Relaxed structures: InSb

Films of InSb with (100) faces were cut to different thicknesses. Each has the bulk's composition, and bare surfaces. The in-plane lattice was held at the bulk's, and all atoms relaxed.

The (100) surface of InSb (I-4m2), 5.8 Å film, relaxed in PBEsol (VASP):
4
Lattice="5.8073 0 0 0 3.1718 0 0 0 15.9037" pbc="T T F"
Sb 2.904 1.983 6.148
In 0 1.982 7.093
In 2.904 0.396 8.811
Sb 0 0.397 9.756

The (100) surface of InSb (I-4m2), 8.7 Å film, relaxed in PBEsol (VASP):
6
Lattice="5.8073 0 0 0 3.1718 0 0 0 18.8074" pbc="T T F"
Sb 2.904 1.57 6.446
In 0 2.053 6.651
Sb 0 0.238 9.404
In 2.904 1.238 9.404
In 0 2.053 12.156
Sb 2.904 1.57 12.362

The (100) surface of InSb (I-4m2), 11.6 Å film, relaxed in PBEsol (VASP):
8
Lattice="5.8073 0 0 0 3.1718 0 0 0 21.7111" pbc="T T F"
Sb 2.904 1.981 6.167
In 0 1.983 6.986
In 2.904 0.4 8.875
Sb 0 0.394 9.673
Sb 2.904 1.979 12.038
In 0 1.986 12.836
In 2.904 0.397 14.726
Sb 0 0.395 15.544

The (100) surface of InSb (I-4m2), 14.5 Å film, relaxed in PBEsol (VASP):
10
Lattice="5.8073 0 0 0 3.1718 0 0 0 24.6148" pbc="T T F"
Sb 2.904 1.582 6.438
In 0 1.982 6.749
In 2.904 1.025 9.335
Sb 0 0.152 9.49
Sb 2.904 1.649 12.307
In 0 2.349 12.307
Sb 0 0.152 15.125
In 2.904 1.025 15.28
In 0 1.982 17.866
Sb 2.904 1.582 18.176
